Relaxed structures: Ge5SiN8

One point defect at a time was put into Ge5SiN8: Si-on-Ge antisite (site 1 of 2); H interstitial. The perfect cell has 28 atoms. Its lattice was held, and the atoms relaxed.

A neutral Si-on-Ge antisite (site 1 of 2) in Ge5SiN8 (I-4), 28-atom cell, relaxed in LDA (VASP):
28
Lattice="0 0 -6.6742 0 6.7296 0 6.7296 0 0" pbc="T T T"
Si 3.377 3.39 -6.668
N 0.178 1.904 -6.045
N 6.476 4.893 -6.045
Ge 1.68 0.892 -5.821
Si 5.051 5.861 -5.829
N 3.187 1.956 -5.685
N 3.62 4.839 -5.693
Ge 6.718 3.396 -5.011
N 5.296 0.125 -4.398
N 1.439 6.551 -4.333
Ge 4.242 1.653 -4.197
Ge 2.526 5.059 -4.197
N 5.245 3.164 -3.964
N 1.494 3.558 -3.977
Si 6.721 6.714 -3.367
N 3.197 1.47 -2.698
N 3.551 5.243 -2.696
Ge 1.685 2.496 -2.487
Ge 5.044 4.215 -2.486
N 0.167 1.415 -2.363
N 6.54 5.298 -2.358
Ge 3.372 6.717 -1.638
N 4.796 3.165 -0.987
N 1.929 3.56 -0.975
Ge 5.854 1.653 -0.842
Ge 0.841 5.063 -0.841
N 4.849 0.138 -0.555
N 1.869 6.556 -0.619

A neutral H interstitial in Ge5SiN8 (I-4), 28-atom cell, relaxed in LDA (VASP):
29
Lattice="0 0 -6.6742 0 6.7296 0 6.7296 0 0" pbc="T T T"
H 3.845 1.228 -6.347
N 0.094 1.891 -6.003
N 6.569 4.89 -6.005
Ge 1.585 0.884 -5.786
Ge 5.045 5.844 -5.781
N 3.252 1.905 -5.735
N 3.493 4.839 -5.685
Ge 6.711 3.393 -4.981
N 5.263 0.162 -4.273
N 1.419 6.59 -4.271
Ge 2.456 5.057 -4.17
Ge 4.277 1.717 -4.095
N 5.211 3.268 -3.956
N 1.526 3.484 -4.011
Si 6.708 0.016 -3.31
N 3.194 1.525 -2.655
N 3.48 5.237 -2.667
Ge 1.666 2.504 -2.469
Ge 5.025 4.289 -2.46
N 0.131 1.471 -2.362
N 6.544 5.326 -2.324
Ge 3.317 0.003 -1.671
N 4.787 3.241 -0.956
Ge 5.848 1.722 -0.858
N 1.886 3.54 -0.947
Ge 0.862 5.079 -0.828
N 1.835 6.612 -0.617
N 4.765 0.247 -0.55
Si 3.344 3.45 -0.02
